Relaxed structures: Pt3Se4Te2

In Pt3Se4Te2, every Pt atom was replaced by Ti, Mo, Sn or Hf. Each began in the structure of Pt3Se4Te2, and the atoms and the lattice relaxed within its symmetry.

Pt3Se4Te2 (P-3m1), relaxed in rev-vdW-DF2 (VASP):
{"group": "P-3m1", "cell": {"a": 3.888, "c": 15.195}, "sites": [["Pt", "1b", 0, 0, 0.5], ["Pt", "2c", 0, 0, 0.1836], ["Se", "2d", "1/3", "2/3", 0.4185], ["Se", "2d", "1/3", "2/3", 0.7311], ["Te", "2d", "1/3", "2/3", 0.0908]]}

Ti3Se4Te2 (P-3m1), relaxed in rev-vdW-DF2 (VASP):
{"group": "P-3m1", "cell": {"a": 3.581, "c": 18.978}, "sites": [["Se", "2d", "1/3", "2/3", 0.4196], ["Se", "2d", "1/3", "2/3", 0.734], ["Te", "2d", "1/3", "2/3", 0.0909], ["Ti", "1b", 0, 0, 0.5], ["Ti", "2c", 0, 0, 0.1894]]}

Hf3Se4Te2 (P-3m1), held on the lattice of Pt3Se4Te2, relaxed in rev-vdW-DF2 (VASP):
{"group": "P-3m1", "cell": {"a": 3.888, "c": 15.191}, "sites": [["Hf", "1b", 0, 0, 0.5], ["Hf", "2c", 0, 0, 0.1864], ["Se", "2d", "1/3", "2/3", 0.4106], ["Se", "2d", "1/3", "2/3", 0.7288], ["Te", "2d", "1/3", "2/3", 0.0751]]}
